Relaxed structures: MnFeCl4

Sheets with different numbers of (100) layers were taken from layered MnFeCl4, stacked as in the bulk. Indices refer to the conventional cell of the ordered crystal (C2/m). On the hexagonal axes of the simpler crystal in which Mn and Fe aren't told apart, (100) is of the type {0001}. Each sheet stands free in vacuum, and its atoms and in-plane lattice relaxed.

MnFeCl4 (C2/m), spin-polarized, relaxed in rev-vdW-DF2 (VASP):
{"group": "C2/m", "cell": {"a": 11.799, "b": 3.568, "c": 6.239, "beta": 100.13}, "sites": [["Cl", "4i", 0.1192, 0, 0.3782], ["Cl", "4i", 0.1204, 0.5, 0.8666], ["Fe", "2d", 0, 0.5, 0.5], ["Mn", "2a", 0, 0, 0]]}

MnFeCl4 (C2/m), spin-polarized, relaxed in LDA (SIESTA):
{"group": "C2/m", "cell": {"a": 11.457, "b": 3.455, "c": 6.049, "beta": 100.1}, "sites": [["Cl", "4i", 0.1228, 0, 0.3804], ["Cl", "4i", 0.1247, 0.5, 0.8668], ["Fe", "2d", 0, 0.5, 0.5], ["Mn", "2a", 0, 0, 0]]}

A sheet of MnFeCl4 (C2/m), 1 layer, spin-polarized, relaxed in rev-vdW-DF2 (VASP):
6
Lattice="6.2305 0 0 0 3.5627 0 0 0 15.7963" pbc="T T F"
Cl 2.109 0 6.507
Cl 5.151 1.781 6.495
Mn 0 0 7.898
Fe 3.115 1.781 7.898
Cl 4.121 0 9.289
Cl 1.08 1.781 9.302

A sheet of MnFeCl4 (C2/m), 1 layer, spin-polarized, relaxed in LDA (SIESTA):
6
Lattice="6.0258 0 0 0 3.4432 0 0 0 15.7963" pbc="T T F"
Cl 2.045 0 6.506
Cl 4.974 1.722 6.485
Mn 0 0 7.898
Fe 3.013 1.722 7.898
Cl 3.981 0 9.291
Cl 1.052 1.722 9.311

A sheet of MnFeCl4 (C2/m), 2 layers, spin-polarized, relaxed in rev-vdW-DF2 (VASP):
12
Lattice="6.2328 0 0 0 3.564 0 0 0 21.6028" pbc="T T F"
Cl 2.08 0 6.483
Cl 5.123 1.782 6.472
Mn 6.203 0 7.875
Fe 3.086 1.782 7.873
Cl 4.092 0 9.262
Cl 1.052 1.782 9.276
Cl 6.201 0 12.326
Cl 3.161 1.782 12.341
Fe 4.167 0 13.729
Mn 1.05 1.782 13.728
Cl 2.13 0 15.131
Cl 5.173 1.782 15.12

A sheet of MnFeCl4 (C2/m), 2 layers, spin-polarized, relaxed in LDA (SIESTA):
12
Lattice="6.0363 0 0 0 3.4494 0 0 0 21.6028" pbc="T T F"
Cl 2.011 0 6.585
Cl 4.951 1.725 6.567
Mn 6.001 0 7.981
Fe 2.982 1.725 7.973
Cl 3.948 0 9.361
Cl 1.02 1.725 9.387
Cl 6.004 0 12.216
Cl 3.077 1.725 12.241
Fe 4.042 0 13.63
Mn 1.024 1.725 13.622
Cl 2.073 0 15.036
Cl 5.013 1.725 15.018
